Relaxed structures: Ba5Nb4O15

In Ba5Nb4O15, one Nb atom in 4 (3-fold site) was replaced by Cd or In. All runs used one cell of 24 atoms, in which the atoms and the lattice relaxed.

Cd substituting for Nb (3-fold site) in Ba5Nb4O15 (P-3m1), 1 in 4, spin-polarized, relaxed in r2SCAN (our DFT code):
24
Lattice="5.8161 0 0 -2.9081 5.0369 0 0 0 12.0425" pbc="T T T"
Nb 2.908 1.679 1.244
O 1.511 0.873 2.225
O 4.305 0.873 2.225
O 2.908 3.292 2.225
Ba 0 3.358 2.371
Cd 0 0 3.655
O 0 2.029 4.792
O -1.151 4.022 4.792
O 1.151 4.022 4.792
Ba 2.908 1.679 5.283
Ba 0 3.358 7.168
O 1.421 0.821 7.397
O 4.395 0.821 7.397
O 2.908 3.396 7.397
Nb 0 0 8.253
Ba 2.908 1.679 9.558
O 0 1.709 9.702
O -1.428 4.182 9.702
O 1.428 4.182 9.702
Nb 0 3.358 10.785
Ba 0 0 12.006
O -1.439 2.527 11.974
O 1.439 2.527 11.974
O 0 5.02 11.974

Cd substituting for Nb (3-fold site) in Ba5Nb4O15 (P-3m1), 1 in 4, spin-polarized, relaxed in PBEsol (our DFT code):
24
Lattice="5.7729 0 0 -2.8864 4.9994 0 0 0 11.9167" pbc="T T T"
Nb 2.886 1.666 1.235
O 1.489 0.86 2.211
O 4.284 0.86 2.211
O 2.886 3.28 2.211
Ba 0 3.333 2.374
Cd 0 0 3.666
O 0 2.001 4.753
O -1.153 3.999 4.753
O 1.153 3.999 4.753
Ba 2.886 1.666 5.22
Ba 0 3.333 7.081
O 1.423 0.822 7.3
O 4.35 0.822 7.3
O 2.886 3.356 7.3
Nb 0 0 8.158
Ba 2.886 1.666 9.443
O 0 1.686 9.588
O -1.426 4.156 9.588
O 1.426 4.156 9.588
Nb 0 3.333 10.67
O -1.432 2.506 11.848
O 1.432 2.506 11.848
O 0 4.986 11.848
Ba 0 0 11.889

Cd substituting for Nb (3-fold site) in Ba5Nb4O15 (P-3m1), 1 in 4, spin-polarized, relaxed in HSE06 (VASP):
24
Lattice="5.7953 0 0 -2.8977 5.0189 0 0 0 12.0972" pbc="T T T"
Nb 2.898 1.673 1.229
O 1.51 0.872 2.196
O 4.285 0.872 2.196
O 2.898 3.275 2.196
Ba 0 3.346 2.368
Cd 0 0 3.626
O 0 2.067 4.81
O -1.107 3.985 4.81
O 1.107 3.985 4.81
Ba 2.898 1.673 5.386
Ba 0 3.346 7.218
O 1.409 0.814 7.462
O 4.386 0.814 7.462
O 2.898 3.391 7.462
Nb 0 0 8.323
Ba 2.898 1.673 9.613
O 0 1.706 9.755
O -1.42 4.166 9.755
O 1.42 4.166 9.755
Nb 0 3.346 10.838
Ba 0 0 12.048
O -1.432 2.519 12.014
O 1.432 2.519 12.014
O 0 4.999 12.014

In substituting for Nb (3-fold site) in Ba5Nb4O15 (P-3m1), 1 in 4, spin-polarized, relaxed in r2SCAN (our DFT code):
24
Lattice="5.8069 0 0 -2.9034 5.0289 0 0 0 12.0738" pbc="T T T"
Nb 2.903 1.676 1.207
O 1.496 0.863 2.235
O 4.311 0.863 2.235
O 2.903 3.302 2.235
Ba 0 3.353 2.448
In 0 0 3.578
O 0 1.743 4.789
O -1.394 4.158 4.789
O 1.394 4.158 4.789
Ba 2.903 1.676 5.239
Ba 0 3.353 6.998
O 1.426 0.823 7.459
O 4.381 0.823 7.459
O 2.903 3.382 7.459
Nb 0 0 8.279
Ba 2.903 1.676 9.561
O 0 1.705 9.772
O -1.427 4.176 9.772
O 1.427 4.176 9.772
Nb 0 3.353 10.795
Ba 0 0 12.024
O -1.446 2.518 12.046
O 1.446 2.518 12.046
O 0 5.022 12.046

In substituting for Nb (3-fold site) in Ba5Nb4O15 (P-3m1), 1 in 4, spin-polarized, relaxed in PBEsol (our DFT code):
24
Lattice="5.7663 0 0 -2.8831 4.9938 0 0 0 11.9199" pbc="T T T"
Nb 2.883 1.665 1.211
O 1.478 0.853 2.228
O 4.288 0.853 2.228
O 2.883 3.287 2.228
Ba 0 3.329 2.446
In 0 0 3.61
O 0 1.811 4.712
O -1.315 4.088 4.712
O 1.315 4.088 4.712
Ba 2.883 1.665 5.188
Ba 0 3.329 6.916
O 1.426 0.823 7.334
O 4.34 0.823 7.334
O 2.883 3.347 7.334
Nb 0 0 8.166
Ba 2.883 1.665 9.431
O 0 1.682 9.629
O -1.426 4.153 9.629
O 1.426 4.153 9.629
Nb 0 3.329 10.663
Ba 0 0 11.883
O -1.438 2.499 11.885
O 1.438 2.499 11.885
O 0 4.989 11.885
